Crystal record: InGaAlSb3 (Amm2)

The starting structure is that of InSb (Cmcm), with 1/3 of the In replaced by Al and 1/3 of the In replaced by Ga in one ordered arrangement.

Method
The geometry is from PBEsol (our DFT code, 420 eV cutoff) under symmetry constraints. Single-point runs followed with the hybrid HSE06 (our DFT code). Values from the machine-learned potential PET-OMat-S follow a separate relaxation.

Computing times, on virtual CPUs of a shared AMD EPYC server
Method | k-points | One run
PBEsol (our DFT code) | 2×7×7 | 83 s on 1 CPU
TM (VASP) | 2×7×7 | not given
r2SCAN (VASP) | 2×7×7 | not given
HSE06 (our DFT code) | 2×7×7 | 98 s on 6 CPUs
PET-OMat-S | n/a | under 1 s on 1 CPU
One run is the wall time to compute the 12-atom cell from scratch, at fixed geometry with those k-points, plus any analysis of its bands, orbitals and charges, which differs between methods.

PBEsol: This metal's shear constants change too much with the k-mesh or smearing to give. HSE06 tends to make a metal's bands too wide and its moments too large, so a GGA is often nearer to measurement. The density of states is a broadened average over interpolated bands, and can be 20% or more from the value at the Fermi level itself.

Properties
Property | PBEsol | HSE06 | PET-OMat-S
Formation energy (eV/atom) | 0.019 | n/a | 0.062
Volume per atom (Å³) | 24.19 | n/a | 25.61
Bulk modulus (GPa) | 52 | n/a | 40
Density of states within 0.4 eV of E_F (states/eV per atom) | 0.35 | 0.28 | n/a
Highest phonon at Γ (cm⁻¹) | 191 | n/a | 166

It has no band gap in PBEsol. It has none in HSE06 either.

Stability
At 0 K, PET-OMat-S finds no imaginary vibration in a supercell of 48 atoms.

Structure
data_InGaAlSb3
_symmetry_space_group_name_H-M 'Amm2'
_symmetry_Int_Tables_number 38
_cell_length_a 16.391
_cell_length_b 5.78
_cell_length_c 6.127
_cell_angle_alpha 90
_cell_angle_beta 90
_cell_angle_gamma 90
loop_
_atom_site_label
_atom_site_fract_x
_atom_site_fract_y
_atom_site_fract_z
Al1 0.3308 0 0.3932
Ga1 0.1665 0 0.6164
In1 0.5 0 0.0527
In2 0 0 0.9402
Sb1 0.5 0 0.5317
Sb2 0 0 0.4525
Sb3 0.3276 0 0.8706
Sb4 0.1764 0 0.1313